Relaxed structures: Sb4Se3Te3

A uniaxial stress strained a sheet of Sb4Se3Te3 along a shortest lattice vector. Positive strain is tensile. The atoms and the rest of the lattice relaxed, so that the only stress is the imposed one.

A sheet of Sb4Se3Te3, relaxed in PBE (VASP):
10
Lattice="0 -7.2589 0 4.1921 0 0 0 0 20.1787" pbc="T T F"
Te 0 -4.859 6.449
Se 2.096 -1.198 6.587
Sb 0 -2.342 8.113
Sb 2.096 -6.138 8.174
Te 2.096 -3.629 10.089
Se 0 0 10.089
Sb 2.096 -1.121 12.004
Sb 0 -4.916 12.066
Se 2.096 -6.061 13.592
Te 0 -2.4 13.73

A sheet of Sb4Se3Te3, +0.75% uniaxial strain along a shortest lattice vector, relaxed in PBE (VASP):
10
Lattice="0 -7.2452 0 4.2247 0 0 0 0 20.1787" pbc="T T F"
Te 0 -4.865 6.459
Se 2.112 -1.212 6.598
Sb 0 -2.348 8.118
Sb 2.112 -6.138 8.178
Te 2.112 -3.623 10.089
Se 0 0 10.089
Sb 2.112 -1.107 12
Sb 0 -4.897 12.06
Se 2.112 -6.034 13.581
Te 0 -2.38 13.72

A sheet of Sb4Se3Te3, +1.5% uniaxial strain along a shortest lattice vector, relaxed in PBE (VASP):
10
Lattice="0 -7.2317 0 4.2562 0 0 0 0 20.1787" pbc="T T F"
Te 0 -4.872 6.469
Se 2.128 -1.225 6.608
Sb 0 -2.353 8.124
Sb 2.128 -6.137 8.182
Te 2.128 -3.616 10.089
Se 0 0 10.089
Sb 2.128 -1.094 11.997
Sb 0 -4.879 12.055
Se 2.128 -6.007 13.571
Te 0 -2.36 13.71

A sheet of Sb4Se3Te3, +2.25% uniaxial strain along a shortest lattice vector, relaxed in PBE (VASP):
10
Lattice="0 -7.2176 0 4.2876 0 0 0 0 20.1787" pbc="T T F"
Te 0 -4.878 6.478
Se 2.144 -1.238 6.618
Sb 0 -2.357 8.13
Sb 2.144 -6.136 8.186
Te 2.144 -3.609 10.089
Se 0 0 10.089
Sb 0 -4.86 12.049
Sb 2.144 -1.081 11.993
Se 2.144 -5.979 13.561
Te 0 -2.34 13.701

A sheet of Sb4Se3Te3, +2.25% uniaxial strain along a shortest lattice vector, other dimensions held, relaxed in PBE (VASP):
10
Lattice="0 -7.2584 0 4.2876 0 0 0 0 20.1787" pbc="T T F"
Te 0 -4.895 6.487
Se 2.144 -1.234 6.629
Sb 0 -2.364 8.135
Sb 2.144 -6.164 8.19
Te 2.144 -3.629 10.089
Se 0 0 10.089
Sb 0 -4.894 12.044
Sb 2.144 -1.094 11.989
Se 2.144 -6.024 13.549
Te 0 -2.363 13.691
